Relaxed structures: CaNi2

The amount of Mn in CaNi2 was varied, by putting it in place of one Ni atom in cells of 24 and 6 atoms. In each cell the atoms and the lattice relaxed.

Mn substituting for Ni in CaNi2 (Fd-3m), 6.25% Mn, spin-polarized, relaxed in PBEsol (VASP):
{"group": "R-3m", "cell": {"a": 10.101, "c": 12.177}, "sites": [["Ca", "6c", 0, 0, 0.1249], ["Ca", "18h", 0.0065, 0.5032, 0.8753], ["Mn", "3b", 0, 0, 0.5], ["Ni", "9d", 0, 0.5, 0.5], ["Ni", "18f", 0, 0.2499, 0], ["Ni", "18h", 0.0849, 0.1698, 0.6632]]}

Mn substituting for Ni in CaNi2 (Fd-3m), 25% Mn, spin-polarized, relaxed in PBEsol (VASP):
{"group": "R-3m", "cell": {"a": 5.206, "c": 11.981}, "sites": [["Ca", "6c", 0, 0, 0.3752], ["Mn", "3a", 0, 0, 0], ["Ni", "9d", 0, 0.5, 0.5]]}
